Relaxed structures: TlInSe

In TlInSe, every Se atom was replaced by S or Te. Each began in the structure of TlInSe, and the atoms and the lattice relaxed within its symmetry.

TlInSe (C2/m), relaxed in PBEsol (VASP):
{"group": "C2/m", "cell": {"a": 12.982, "b": 4.195, "c": 7.586, "beta": 123.77}, "sites": [["In", "4i", 0.1027, 0.5, 0.9534], ["Se", "4i", 0.2463, 0, 0.228], ["Tl", "4i", 0.0923, 0, 0.4125]]}

TlInS (C2/m), relaxed in PBEsol (VASP):
{"group": "C2/m", "cell": {"a": 12.909, "b": 3.977, "c": 7.274, "beta": 120.7}, "sites": [["In", "4i", 0.1026, 0.5, 0.9436], ["S", "4i", 0.2322, 0, 0.2037], ["Tl", "4i", 0.1052, 0, 0.4357]]}

TlInTe (C2/m), relaxed in r2SCAN (VASP):
{"group": "C2/m", "cell": {"a": 13.273, "b": 4.604, "c": 8.405, "beta": 127.56}, "sites": [["In", "4i", 0.1025, 0.5, 0.9654], ["Te", "4i", 0.2403, 0.5, 0.7559], ["Tl", "4i", 0.0762, 0, 0.3842]]}

TlInTe (C2/m), relaxed in PBEsol (VASP):
{"group": "C2/m", "cell": {"a": 12.934, "b": 4.562, "c": 8.224, "beta": 128.23}, "sites": [["In", "4i", 0.102, 0.5, 0.963], ["Te", "4i", 0.2358, 0.5, 0.7479], ["Tl", "4i", 0.0725, 0, 0.3817]]}

TlInTe (C2/m), held on the lattice of TlInSe, relaxed in r2SCAN (VASP):
{"group": "C2/m", "cell": {"a": 13.18, "b": 4.241, "c": 7.831, "beta": 123.37}, "sites": [["In", "4i", 0.103, 0.5, 0.9672], ["Te", "4i", 0.2395, 0.5, 0.7456], ["Tl", "4i", 0.0677, 0, 0.3779]]}

TlInTe (C2/m), held on the lattice of TlInSe, relaxed in PBEsol (VASP):
{"group": "C2/m", "cell": {"a": 12.988, "b": 4.198, "c": 7.581, "beta": 123.77}, "sites": [["In", "4i", 0.1066, 0.5, 0.9756], ["Te", "4i", 0.2307, 0.5, 0.7294], ["Tl", "4i", 0.0608, 0, 0.3645]]}
